Rh3Pt3Au2Zn4 (I4/mmm)

Rh3Pt3Au2Zn4 was built from Pt3AuZn2 (P4/mmm) by replacing 50% of the Pt by Rh in an ordered pattern.

Method
The DFT code relaxed the cell in r2SCAN, with the DFT code's soft PAW datasets, plane waves to 500 eV, Gaussian smearing of 0.1 eV. A copy was also relaxed with the hybrid HSE06 and PBEsol.

Computing times, on virtual CPUs of a shared AMD EPYC server
Method | k-points | One run
r2SCAN | 8×8×8 | 1.8 min on 1 CPU
PBEsol | 8×8×8 | 75 s on 1 CPU
r2SCAN+SOC | 8×8×8 | 72 s on 4 CPUs
HSE06 | 8×8×8 | 49 s on 16 CPUs
HISS | 8×8×8 | 57 s on 16 CPUs
One run is the wall time to compute the 12-atom cell from scratch, at fixed geometry with those k-points, plus any analysis of its bands, orbitals and charges, which differs between methods.

HSE06 tends to make a metal's bands too wide and its moments too large, so a GGA is often nearer to measurement. The density of states is a broadened average over interpolated bands, and can be 20% or more from the value at the Fermi level itself.

Structure
{"space_group": "I4/mmm (No. 139)", "abc_angstrom": [4.206, 4.206, 19.647], "angles": [90, 90, 90], "sites": [["Zn", "8g", 0, 0.5, 0.0785], ["Rh", "2a", 0, 0, 0], ["Pt", "2b", 0, 0, 0.5], ["Pt", "4e", 0, 0, 0.1532], ["Rh", "4e", 0, 0, 0.3461], ["Au", "4d", 0, 0.5, 0.25]]}

Properties
Property | Method and value
Formation energy (eV/atom) | r2SCAN gives −0.316, HSE06 gives −0.377, PBEsol gives −0.268
Volume per atom (Å³) | r2SCAN gives 14.48, HSE06 gives 14.53, PBEsol gives 14.23
Bulk modulus (GPa) | PBEsol gives 208
Density of states within 0.4 eV of E_F (states/eV per atom) | r2SCAN gives 0.63, HSE06 gives 0.44, PBEsol gives 0.72
Shear modulus (GPa) | PBEsol gives 58
Debye temperature from elasticity (K) | PBEsol gives 272

It has no band gap in r2SCAN, and the states at the Fermi level are mainly Rh d and Pt d. It has none in HSE06 or HISS either.

Stability
At 0 K, r2SCAN finds no imaginary vibration at the zone centre. Its r2SCAN energy of mixing from Pt3AuZn2 and Rh3AuZn2 in the P4/mmm structure is −14 meV/atom.